Relaxed structures: Hf2TiN3

Films of Hf2TiN3 with (010) faces were cut to different thicknesses. Each has the bulk's composition, and bare surfaces. The in-plane lattice was held at the bulk's, and all atoms relaxed.

Hf2TiN3 (Immm), relaxed in PBE (VASP):
{"group": "Immm", "cell": {"a": 3.158, "b": 4.454, "c": 9.453}, "sites": [["Hf", "4i", 0, 0, 0.3359], ["N", "2d", 0, 0.5, 0], ["N", "4j", 0, 0.5, 0.3343], ["Ti", "2a", 0, 0, 0]]}

The (010) surface of Hf2TiN3 (Immm), 4.5 Å film, relaxed in PBE (VASP):
12
Lattice="9.4531 0 0 0 3.1578 0 0 0 15.2269" pbc="T T F"
N 0 0 6.343
N 3.187 0 6.52
N 6.266 0 6.52
Hf 1.591 1.579 6.535
Hf 7.862 1.579 6.535
Ti 4.727 1.579 6.699
Ti 0 0 8.527
Hf 3.135 0 8.691
Hf 6.318 0 8.691
N 1.54 1.579 8.707
N 7.913 1.579 8.707
N 4.727 1.579 8.884

The (010) surface of Hf2TiN3 (Immm), 6.7 Å film, relaxed in PBE (VASP):
18
Lattice="9.4531 0 0 0 3.1578 0 0 0 17.4538" pbc="T T F"
N 0 0 6.396
N 3.167 0 6.437
N 6.286 0 6.437
Hf 1.59 1.579 6.612
Hf 7.863 1.579 6.612
Ti 4.727 1.579 6.69
Ti 0 0 8.727
Hf 3.177 0 8.727
Hf 6.276 0 8.727
N 1.554 1.579 8.727
N 4.727 1.579 8.727
N 7.899 1.579 8.727
Hf 1.59 1.579 10.842
Ti 4.727 1.579 10.764
Hf 7.863 1.579 10.842
N 3.167 0 11.016
N 6.286 0 11.016
N 0 0 11.057

The (010) surface of Hf2TiN3 (Immm), 8.9 Å film, relaxed in PBE (VASP):
24
Lattice="9.4531 0 0 0 3.1578 0 0 0 19.6807" pbc="T T F"
N 0 0 6.423
N 3.175 0 6.48
N 6.278 0 6.48
Hf 1.602 1.579 6.582
Hf 7.851 1.579 6.582
Ti 4.727 1.579 6.705
N 1.551 1.579 8.665
N 7.902 1.579 8.665
Ti 0 0 8.771
Hf 3.179 0 8.771
Hf 6.274 0 8.771
N 4.727 1.579 8.76
N 0 0 10.921
Hf 1.547 1.579 10.909
Ti 4.727 1.579 10.909
Hf 7.906 1.579 10.909
N 3.176 0 11.016
N 6.277 0 11.016
Ti 0 0 12.976
Hf 3.124 0 13.099
Hf 6.329 0 13.099
N 1.552 1.579 13.2
N 7.901 1.579 13.2
N 4.727 1.579 13.257
